Relaxed structures: SnAu2H8

A uniaxial stress strained SnAu2H8 along [100]. Positive strain is tensile. Indices refer to the conventional cell of the ordered crystal (P-1). The atoms and the rest of the lattice relaxed, so that the only stress is the imposed one.

SnAu2H8 (P-1), -1.6% uniaxial strain along [100], relaxed in r2SCAN+D3(BJ) (VASP):
{"group": "P-1", "cell": {"a": 4.516, "b": 4.956, "c": 6.129, "alpha": 95.04, "beta": 96.72, "gamma": 115.64}, "sites": [["Au", "2i", 0.2633, 0.5281, 0.6583], ["H", "2i", 0.1523, 0.7429, 0.9054], ["H", "2i", 0.154, 0.7283, 0.4651], ["H", "2i", 0.3153, 0.2861, 0.8212], ["H", "2i", 0.3449, 0.1812, 0.2751], ["Sn", "1a", 0, 0, 0]]}

SnAu2H8 (P-1), -1.6% uniaxial strain along [100], relaxed in rev-vdW-DF2 (VASP):
{"group": "P-1", "cell": {"a": 4.546, "b": 5.004, "c": 6.144, "alpha": 95.54, "beta": 95.84, "gamma": 115.42}, "sites": [["Au", "2i", 0.2661, 0.5314, 0.6559], ["H", "2i", 0.1519, 0.7389, 0.8965], ["H", "2i", 0.1527, 0.7281, 0.4617], ["H", "2i", 0.3192, 0.2928, 0.8208], ["H", "2i", 0.344, 0.1795, 0.2798], ["Sn", "1a", 0, 0, 0]]}

SnAu2H8 (P-1), -0.8% uniaxial strain along [100], relaxed in r2SCAN+D3(BJ) (VASP):
{"group": "P-1", "cell": {"a": 4.552, "b": 4.966, "c": 6.116, "alpha": 95.27, "beta": 96.72, "gamma": 115.88}, "sites": [["Au", "2i", 0.262, 0.5277, 0.658], ["H", "2i", 0.1508, 0.7434, 0.9044], ["H", "2i", 0.1549, 0.7276, 0.4649], ["H", "2i", 0.3118, 0.2856, 0.8207], ["H", "2i", 0.3459, 0.1838, 0.2752], ["Sn", "1a", 0, 0, 0]]}

SnAu2H8 (P-1), -0.8% uniaxial strain along [100], relaxed in rev-vdW-DF2 (VASP):
{"group": "P-1", "cell": {"a": 4.583, "b": 5.016, "c": 6.131, "alpha": 95.8, "beta": 95.82, "gamma": 115.66}, "sites": [["Au", "2i", 0.2648, 0.5309, 0.6556], ["H", "2i", 0.1511, 0.7399, 0.8959], ["H", "2i", 0.1538, 0.7273, 0.4614], ["H", "2i", 0.3153, 0.2925, 0.8204], ["H", "2i", 0.3449, 0.1825, 0.2801], ["Sn", "1a", 0, 0, 0]]}

SnAu2H8 (P-1), +0.8% uniaxial strain along [100], relaxed in r2SCAN+D3(BJ) (VASP):
{"group": "P-1", "cell": {"a": 4.626, "b": 4.985, "c": 6.093, "alpha": 95.65, "beta": 96.78, "gamma": 116.39}, "sites": [["Au", "2i", 0.2596, 0.5271, 0.6576], ["H", "2i", 0.1476, 0.7445, 0.9028], ["H", "2i", 0.1566, 0.7267, 0.4647], ["H", "2i", 0.3052, 0.2852, 0.82], ["H", "2i", 0.348, 0.1884, 0.2755], ["Sn", "1a", 0, 0, 0]]}

SnAu2H8 (P-1), +0.8% uniaxial strain along [100], relaxed in rev-vdW-DF2 (VASP):
{"group": "P-1", "cell": {"a": 4.657, "b": 5.035, "c": 6.11, "alpha": 96.21, "beta": 95.86, "gamma": 116.13}, "sites": [["Au", "2i", 0.2621, 0.5302, 0.6552], ["H", "2i", 0.1488, 0.7415, 0.8946], ["H", "2i", 0.1554, 0.7261, 0.4611], ["H", "2i", 0.3083, 0.2919, 0.8197], ["H", "2i", 0.3473, 0.1876, 0.28], ["Sn", "1a", 0, 0, 0]]}

SnAu2H8 (P-1), +1.6% uniaxial strain along [100], relaxed in r2SCAN+D3(BJ) (VASP):
{"group": "P-1", "cell": {"a": 4.662, "b": 4.993, "c": 6.084, "alpha": 95.8, "beta": 96.84, "gamma": 116.66}, "sites": [["Au", "2i", 0.2583, 0.5269, 0.6575], ["H", "2i", 0.1459, 0.745, 0.9019], ["H", "2i", 0.1575, 0.7263, 0.4644], ["H", "2i", 0.3022, 0.2851, 0.8198], ["H", "2i", 0.3493, 0.1904, 0.2755], ["Sn", "1a", 0, 0, 0]]}

SnAu2H8 (P-1), +1.6% uniaxial strain along [100], relaxed in rev-vdW-DF2 (VASP):
{"group": "P-1", "cell": {"a": 4.694, "b": 5.048, "c": 6.101, "alpha": 96.45, "beta": 95.86, "gamma": 116.4}, "sites": [["Au", "2i", 0.2608, 0.5298, 0.655], ["H", "2i", 0.1483, 0.743, 0.8939], ["H", "2i", 0.1565, 0.7253, 0.4609], ["H", "2i", 0.3043, 0.2919, 0.8195], ["H", "2i", 0.3483, 0.1906, 0.2802], ["Sn", "1a", 0, 0, 0]]}

SnAu2H8 (P-1), +1.6% uniaxial strain along [100], other dimensions held, relaxed in r2SCAN+D3(BJ) (VASP):
{"group": "P-1", "cell": {"a": 4.662, "b": 4.988, "c": 6.107, "alpha": 95.35, "beta": 96.85, "gamma": 116.48}, "sites": [["Au", "2i", 0.2577, 0.5278, 0.6578], ["H", "2i", 0.1436, 0.7439, 0.9014], ["H", "2i", 0.1557, 0.727, 0.4649], ["H", "2i", 0.3033, 0.2857, 0.8202], ["H", "2i", 0.352, 0.1886, 0.272], ["Sn", "1a", 0, 0, 0]]}

SnAu2H8 (P-1), +1.6% uniaxial strain along [100], other dimensions held, relaxed in rev-vdW-DF2 (VASP):
{"group": "P-1", "cell": {"a": 4.694, "b": 5.042, "c": 6.12, "alpha": 95.93, "beta": 95.91, "gamma": 116.26}, "sites": [["Au", "2i", 0.2605, 0.5311, 0.6553], ["H", "2i", 0.146, 0.7422, 0.8933], ["H", "2i", 0.1549, 0.7261, 0.4611], ["H", "2i", 0.3062, 0.2931, 0.8204], ["H", "2i", 0.3506, 0.1882, 0.2771], ["Sn", "1a", 0, 0, 0]]}
